Computed properties of Mg2Y3Zn (P-3m1)

Mg2Y3Zn was modelled from Mg2Y3In (P-3m1) by replacing In by Zn.

r2SCAN: meta-GGA DFT (our DFT code), gave the structure
HSE06: hybrid DFT (our DFT code), relaxed for itself

Computing times, on virtual CPUs of a shared AMD EPYC server
Method | k-points | One run
r2SCAN (our DFT code) | 8×8×6 | 34 s on 1 CPU
r2SCAN+SOC (our DFT code) | 8×8×6 | 42 s on 2 CPUs
r2SCAN-L (VASP) | 8×8×6 | not given
HSE06 (our DFT code) | 7×7×5 | 40 s on 4 CPUs
One run is the wall time to compute the 6-atom cell from scratch, at fixed geometry with those k-points, plus any analysis of its bands, orbitals and charges, which differs between methods.

The plasma energy is the unscreened one, from the bands' slopes on the Fermi surface, which was sampled on a fine grid of its own, and not on the k-mesh. It is not the plasmon's energy, which is shifted by transitions between bands. Among metals that have been measured, Drude fits to optical data mostly come within 10% of such values for simple and noble metals. They are up to about 40% lower for transition metals and their compounds, and lower still for strongly correlated ones. The mean over directions is a root mean square. The resistivity is only the part that phonons cause in a perfect, ordered crystal, by the Boltzmann equation with harmonic phonons and no thermal expansion. In tests, half of 74 compounds measured 1.1 to 2 times r2SCAN's value, or 1.2 to 2.1 times PBEsol's, in part from their defects. A quarter measured more, carbides often several times as much, and a few about a third less than was computed. With a mean free path under about 3 nm a real metal's resistivity begins to saturate. That is left out, and may be why PBEsol puts titanium's and vanadium's about 25% high. Vanadium's is 60% high in r2SCAN, which makes its coupling too strong. The mean over directions is the inverse of the mean conductivity, and is near a polycrystal's value. HSE06 tends to make a metal's bands too wide and its moments too large, so a GGA is often nearer to measurement.

The crystal is trigonal (P-3m1). Its primitive cell in POSCAR format:
Mg2Y3Zn
1.0
5.2614 0 0
-2.6307 4.5565 0
0 0 6.4773
Mg Y Zn
2 3 1
Direct
0.3333 0.6667 0.8499
0.6667 0.3333 0.1501
0 0 0
0.3333 0.6667 0.3486
0.6667 0.3333 0.6514
0 0 0.5

Formation energy (eV/atom): r2SCAN gives −0.191, HSE06 gives −0.206
Volume per atom (Å³): r2SCAN gives 25.88, HSE06 gives 26.12
Resistivity from phonons at 300 K (mean over directions), in μΩ cm: r2SCAN gives 52.4
Drude plasma energy (mean over directions), in eV: r2SCAN gives 3.58

It has no band gap in r2SCAN, and the states at the Fermi level are mainly Y d. It has none in HSE06 either. PBEsol in our DFT code disagrees on the resistivity from phonons at 300 K (mean over directions), giving 75.5 μΩ cm.

At 0 K, r2SCAN finds no imaginary vibration in a supercell of 48 atoms.